Relaxed structures: Cd6SSe4Te

One point defect at a time was put into Cd6SSe4Te: S-on-Se antisite (site 1 of 4); Te-on-Se antisite (site 1 of 4); Cd vacancy (site 5 of 6). The perfect cell has 36 atoms. Its lattice was held, and the atoms relaxed.

A neutral S-on-Se antisite (site 1 of 4) in Cd6SSe4Te (Cm), 36-atom cell, relaxed in r2SCAN:
36
Lattice="-2.751 0 9.9874 -8.0575 -6.541 0.0066 8.0575 -6.541 -0.0066" pbc="T T T"
Cd 4.221 -8.656 0.588
Cd -3.77 -6.541 0.601
Cd 4.221 -4.427 0.588
Cd 0.656 -6.541 1.03
Cd 0.576 -10.905 1.063
Cd 0.576 -2.177 1.063
Se 0.458 -8.711 2.596
Se -7.615 -6.541 2.619
Se 0.458 -4.371 2.596
Se -3.395 -10.904 3.197
Se -3.385 -6.541 3.206
Se -3.395 -2.178 3.197
Cd -1.953 -8.72 3.73
Cd 6.089 -6.541 3.733
Cd -1.953 -4.362 3.73
Cd 2.334 -8.712 4.534
Cd -5.718 -6.541 4.531
Cd 2.334 -4.37 4.534
S -5.831 -8.723 5.933
S -5.831 -4.359 5.933
S 2.199 -6.541 5.954
Te -1.549 -8.712 6.516
Te -9.608 -6.541 6.518
Te -1.549 -4.37 6.516
Cd 0.027 -10.898 7.219
Cd 0.027 -2.184 7.219
Cd 0.021 -6.541 7.31
Cd -4.062 -8.731 7.799
Cd 4.003 -6.541 7.785
Cd -4.062 -4.351 7.799
Se -4.225 -10.912 9.328
Se -4.171 -6.541 9.32
Se -4.225 -2.171 9.328
Se -7.841 -8.734 9.87
S 0.212 -6.541 9.865
Se -7.841 -4.348 9.87

A neutral S-on-Se antisite (site 1 of 4) in Cd6SSe4Te (Cm), 36-atom cell, relaxed in PBEsol:
36
Lattice="-2.7279 0 9.8985 -7.9869 -6.4811 0.0073 7.9869 -6.4811 -0.0073" pbc="T T T"
Cd 4.184 -8.574 0.583
Cd -3.734 -6.481 0.597
Cd 4.184 -4.388 0.583
Cd 0.654 -6.481 1.019
Cd 0.572 -10.806 1.052
Cd 0.572 -2.157 1.052
Se 0.456 -8.631 2.573
Se -7.548 -6.481 2.597
Se 0.456 -4.332 2.573
Se -3.367 -10.804 3.172
Se -3.357 -6.481 3.181
Se -3.367 -2.159 3.172
Cd -1.934 -8.64 3.698
Cd 6.036 -6.481 3.7
Cd -1.934 -4.322 3.698
Cd 2.312 -8.632 4.498
Cd -5.67 -6.481 4.495
Cd 2.312 -4.33 4.498
S -5.782 -8.643 5.88
S 2.177 -6.481 5.902
S -5.782 -4.319 5.88
Te -1.539 -8.631 6.457
Te -9.526 -6.481 6.46
Te -1.539 -4.331 6.457
Cd 0.025 -10.797 7.151
Cd 0.018 -6.481 7.244
Cd 0.025 -2.165 7.151
Cd -4.029 -8.652 7.727
Cd 3.966 -6.481 7.713
Cd -4.029 -4.311 7.727
Se -4.188 -10.811 9.246
Se -4.133 -6.481 9.237
Se -4.188 -2.151 9.246
Se -7.773 -8.654 9.78
S 0.209 -6.481 9.775
Se -7.773 -4.308 9.78

A neutral Te-on-Se antisite (site 1 of 4) in Cd6SSe4Te (Cm), 36-atom cell, relaxed in r2SCAN:
36
Lattice="-2.751 0 9.9874 -8.0575 -6.541 0.0066 8.0575 -6.541 -0.0066" pbc="T T T"
Cd 4.353 -8.821 0.625
Cd -3.819 -6.541 0.626
Cd 4.353 -4.261 0.625
Cd 0.591 -10.893 1.08
Cd 0.462 -6.541 1.13
Cd 0.591 -2.189 1.08
Se 0.413 -8.737 2.64
Se -7.616 -6.541 2.617
Se 0.413 -4.345 2.64
Se -3.379 -10.898 3.228
Se -3.397 -6.541 3.219
Se -3.379 -2.184 3.228
Cd 6.099 -6.541 3.741
Cd -1.986 -8.723 3.764
Cd -1.986 -4.359 3.764
Cd 2.338 -8.736 4.509
Cd -5.732 -6.541 4.534
Cd 2.338 -4.346 4.509
S -5.833 -8.72 5.932
S 2.271 -6.541 5.879
S -5.833 -4.362 5.932
Te -1.561 -8.733 6.511
Te -9.615 -6.541 6.524
Te -1.561 -4.349 6.511
Cd 0.041 -6.541 7.067
Cd 0.029 -10.906 7.212
Cd 0.029 -2.177 7.212
Cd -4.06 -8.703 7.791
Cd 3.988 -6.541 7.793
Cd -4.06 -4.379 7.791
Se -4.156 -10.885 9.305
Se -4.249 -6.541 9.322
Se -4.156 -2.197 9.305
Se -7.854 -8.705 9.862
Te 0.207 -6.541 9.85
Se -7.854 -4.377 9.862

A neutral Te-on-Se antisite (site 1 of 4) in Cd6SSe4Te (Cm), 36-atom cell, relaxed in PBEsol:
36
Lattice="-2.7279 0 9.8985 -7.9869 -6.4811 0.0073 7.9869 -6.4811 -0.0073" pbc="T T T"
Cd 4.312 -8.739 0.621
Cd -3.787 -6.481 0.624
Cd 4.312 -4.223 0.621
Cd 0.585 -10.793 1.069
Cd 0.461 -6.481 1.116
Cd 0.585 -2.169 1.069
Se 0.411 -8.656 2.616
Se -7.546 -6.481 2.595
Se 0.411 -4.306 2.616
Se -3.35 -10.8 3.204
Se -3.366 -6.481 3.195
Se -3.35 -2.162 3.204
Cd -1.966 -8.644 3.732
Cd 6.05 -6.481 3.709
Cd -1.966 -4.318 3.732
Cd 2.317 -8.656 4.471
Cd -5.681 -6.481 4.497
Cd 2.317 -4.306 4.471
S 2.252 -6.481 5.825
S -5.782 -8.64 5.879
S -5.782 -4.322 5.879
Te -1.549 -8.653 6.455
Te -9.535 -6.481 6.469
Te -1.549 -4.309 6.455
Cd 0.042 -6.481 6.999
Cd 0.029 -10.806 7.144
Cd 0.029 -2.156 7.144
Cd -4.026 -8.623 7.72
Cd 3.949 -6.481 7.722
Cd -4.026 -4.339 7.72
Se -4.123 -10.786 9.223
Se -4.214 -6.481 9.24
Se -4.123 -2.176 9.223
Se -7.788 -8.626 9.771
Te 0.204 -6.481 9.757
Se -7.788 -4.336 9.771

A neutral Cd vacancy (site 5 of 6) in Cd6SSe4Te (Cm), 36-atom cell, relaxed in r2SCAN:
35
Lattice="-2.751 0 9.9874 -8.0575 -6.541 0.0066 8.0575 -6.541 -0.0066" pbc="T T T"
Cd -3.813 -6.474 0.568
Cd 4.244 -4.427 0.562
Cd 0.657 -10.904 1.043
Cd 0.657 -6.539 1.043
Cd 0.506 -2.18 0.985
Se 0.447 -8.721 2.614
Se -7.621 -6.548 2.608
Se 0.436 -4.353 2.601
Se -3.444 -2.18 3.057
Se -3.393 -10.903 3.198
Se -3.393 -6.54 3.198
Cd -1.954 -8.721 3.7
Cd 6.043 -6.604 3.653
Cd -2.015 -4.298 3.659
Cd 2.395 -8.721 4.51
Cd -5.734 -6.527 4.529
Cd 2.323 -4.374 4.522
S -5.837 -8.721 5.936
S 2.228 -6.544 5.951
S -5.829 -4.357 5.958
Te -1.553 -8.721 6.505
Te -9.624 -6.518 6.497
Te -1.567 -4.384 6.491
Cd 0.027 -2.18 7.223
Cd 0.08 -10.888 7.333
Cd 0.08 -6.555 7.333
Cd -4.074 -8.721 7.814
Cd 3.985 -6.643 7.867
Cd -4.072 -4.259 7.873
Se -4.178 -10.914 9.32
Se -4.178 -6.529 9.32
Se -4.369 -2.18 9.429
Se -7.846 -8.721 9.862
Se 0.301 -6.674 9.924
Se -7.757 -4.228 9.93

A neutral Cd vacancy (site 5 of 6) in Cd6SSe4Te (Cm), 36-atom cell, relaxed in PBEsol:
35
Lattice="-2.7279 0 9.8985 -7.9869 -6.4811 0.0073 7.9869 -6.4811 -0.0073" pbc="T T T"
Cd 4.202 -4.395 0.55
Cd -3.785 -6.407 0.557
Cd 0.665 -10.806 1.028
Cd 0.665 -6.477 1.028
Cd 0.494 -2.16 0.969
Se 0.447 -8.641 2.589
Se -7.558 -6.488 2.584
Se 0.429 -4.313 2.576
Se -3.427 -2.16 2.981
Se -3.365 -10.804 3.17
Se -3.365 -6.478 3.17
Cd 5.984 -6.553 3.624
Cd -2.003 -4.249 3.632
Cd -1.934 -8.641 3.67
Cd 2.384 -8.641 4.468
Cd -5.688 -6.466 4.492
Cd 2.299 -4.336 4.485
S -5.787 -8.641 5.883
S 2.208 -6.487 5.9
S -5.779 -4.314 5.908
Te -1.539 -8.641 6.45
Te -9.545 -6.457 6.44
Te -1.558 -4.345 6.432
Cd 0.023 -2.16 7.153
Cd 0.077 -10.792 7.276
Cd 0.077 -6.491 7.276
Cd -4.038 -8.641 7.743
Cd 3.953 -6.591 7.797
Cd -4.034 -4.211 7.804
Se -4.138 -10.818 9.238
Se -4.138 -6.465 9.238
Se -4.37 -2.16 9.366
Se -7.783 -8.641 9.774
Se 0.325 -6.655 9.85
Se -7.661 -4.146 9.857
